Orthorhombic DyCoSi4 from first principles

The starting structure is that of TmRhB4 (Pbam), with Tm replaced by Dy, Rh replaced by Co, and B replaced by Si.

VASP relaxed the atoms and the lattice in PBE, with PBE PAW potentials (Si, Co, Dy_3), a 520 eV cutoff, Gaussian smearing of 0.1 eV and 4×2×7 k-points along the computed cell's own vectors. The spins are collinear and spin–orbit coupling is left out, so no moment has an orbital part. An atom's moment is the part within a sphere round it, so the atoms' moments needn't add up to the cell's.

Computing times, on virtual CPUs of a shared server
Method | k-points | Work | Runs | Total CPU time
PBE (VASP) | 4×2×7 | 1 cell of 24 atoms, relaxed | 9 | 7.4 h
A total includes any relaxation, mostly from another method's geometry, and further runs for band edges, spin states, other properties or references, whose cells and meshes can differ.

A machine-learned potential finds that the relaxed structure, once disturbed, distorts and gains about 69 meV per atom or more. The atoms moved far, or the cell changed much in shape, as it relaxed. So its bonds may not be those of the starting structure. The 4f electrons of Dy are frozen in the core, as in Dy³⁺, so no computed moment includes theirs. By Hund's rules the free ion has 10 μB, from spin and orbit together, and a crystal's field can lower that. The PBE formation energy is against the pure elements, each relaxed by the same method, and has no fitted corrections. In a test on known compounds, such values lay typically 0.05 eV per atom from measured enthalpies, and over 0.18 in one case of ten. It doesn't show whether the crystal is stable against other compounds.

The crystal is orthorhombic, Pbam (No. 55), with a = 7.210 Å, b = 16.094 Å, c = 3.607 Å. These and the sites are of the conventional cell, and the computed one has 24 atoms.

Element | Site | Position | Spin moment in PBE, without the 4f electrons of Dy (μB)
Si | 4h | 0.0698, 0.1972, 1/2 | 0.00
Si | 4h | 0.1260, 0.0457, 1/2 | 0.00
Si | 4h | 0.4094, 0.1713, 1/2 | 0.00
Si | 4h | 0.1207, 0.4551, 1/2 | 0.00
Co | 4g | 0.2153, 0.1362, 0 | 0.00
Dy | 4g | 0.2558, 0.3208, 0 | 0.00

Net spin moment of the 24-atom cell, without the 4f electrons of Dy: PBE gives 0.00 μB
Formation energy: PBE gives −0.223 eV/atom
Volume: PBE gives 17.44 Å³ per atom

In PBE the state given has no atom with a moment of 0.1 μB or more, and no gap or one of under 0.1 eV. Its spins started with sizes of 2.5 μB on Co. The crystal was first relaxed from a start with parallel spins, and two other patterns of signs were then tried at that geometry. Both ended with much the same moments as the first. An order that wasn't tried may lie lower. The relaxation kept the symmetry of the atoms and their starting spins. Any distortions of under 0.02 Å were then averaged out.